Relaxed structures: V3Ge

Biaxial strain was applied to V3Ge in the (001) plane. Positive strain is tensile. The atoms and the rest of the lattice relaxed, so that the only stress is the imposed one.

V3Ge (Pm-3n), -1.5% biaxial strain in the (001) plane, relaxed in r2SCAN (VASP):
{"group": "P4_2/mmc", "cell": {"a": 4.669, "c": 4.809}, "sites": [["Ge", "2c", 0, 0.5, 0], ["V", "2e", 0, 0, 0.25], ["V", "4k", 0.2448, 0.5, 0.5]]}

V3Ge (Pm-3n), -1.5% biaxial strain in the (001) plane, relaxed in PBEsol (VASP):
{"group": "P4_2/mmc", "cell": {"a": 4.636, "c": 4.789}, "sites": [["Ge", "2c", 0, 0.5, 0], ["V", "2e", 0, 0, 0.25], ["V", "4k", 0.2423, 0.5, 0.5]]}

V3Ge (Pm-3n), -1.5% biaxial strain in the (001) plane, relaxed in LDA (CP2K):
{"group": "P4_2/mmc", "cell": {"a": 4.589, "c": 4.742}, "sites": [["Ge", "2c", 0, 0.5, 0], ["V", "2e", 0, 0, 0.25], ["V", "4k", 0.2418, 0.5, 0.5]]}

V3Ge (Pm-3n), -3% biaxial strain in the (001) plane, relaxed in r2SCAN (VASP):
{"group": "P4_2/mmc", "cell": {"a": 4.597, "c": 4.869}, "sites": [["Ge", "2c", 0, 0.5, 0], ["V", "2e", 0, 0, 0.25], ["V", "4k", 0.241, 0.5, 0.5]]}

V3Ge (Pm-3n), -3% biaxial strain in the (001) plane, relaxed in PBEsol (VASP):
{"group": "P4_2/mmc", "cell": {"a": 4.565, "c": 4.849}, "sites": [["Ge", "2c", 0, 0.5, 0], ["V", "2e", 0, 0, 0.25], ["V", "4k", 0.2392, 0.5, 0.5]]}

V3Ge (Pm-3n), -3% biaxial strain in the (001) plane, relaxed in LDA (CP2K):
{"group": "P4_2/mmc", "cell": {"a": 4.519, "c": 4.806}, "sites": [["Ge", "2c", 0, 0.5, 0], ["V", "2e", 0, 0, 0.25], ["V", "4k", 0.238, 0.5, 0.5]]}

V3Ge (Pm-3n), -4.5% biaxial strain in the (001) plane, relaxed in r2SCAN (VASP):
{"group": "P4_2/mmc", "cell": {"a": 4.526, "c": 4.931}, "sites": [["Ge", "2c", 0, 0.5, 0], ["V", "2e", 0, 0, 0.25], ["V", "4k", 0.2382, 0.5, 0.5]]}

V3Ge (Pm-3n), -4.5% biaxial strain in the (001) plane, relaxed in PBEsol (VASP):
{"group": "P4_2/mmc", "cell": {"a": 4.494, "c": 4.91}, "sites": [["Ge", "2c", 0, 0.5, 0], ["V", "2e", 0, 0, 0.25], ["V", "4k", 0.237, 0.5, 0.5]]}

V3Ge (Pm-3n), -4.5% biaxial strain in the (001) plane, other dimensions held, relaxed in r2SCAN (VASP):
{"group": "P4_2/mmc", "cell": {"a": 4.526, "c": 4.74}, "sites": [["Ge", "2c", 0, 0.5, 0], ["V", "2e", 0, 0, 0.25], ["V", "4k", 0.2418, 0.5, 0.5]]}

V3Ge (Pm-3n), -4.5% biaxial strain in the (001) plane, other dimensions held, relaxed in PBEsol (VASP):
{"group": "P4_2/mmc", "cell": {"a": 4.494, "c": 4.706}, "sites": [["Ge", "2c", 0, 0.5, 0], ["V", "2e", 0, 0, 0.25], ["V", "4k", 0.2406, 0.5, 0.5]]}
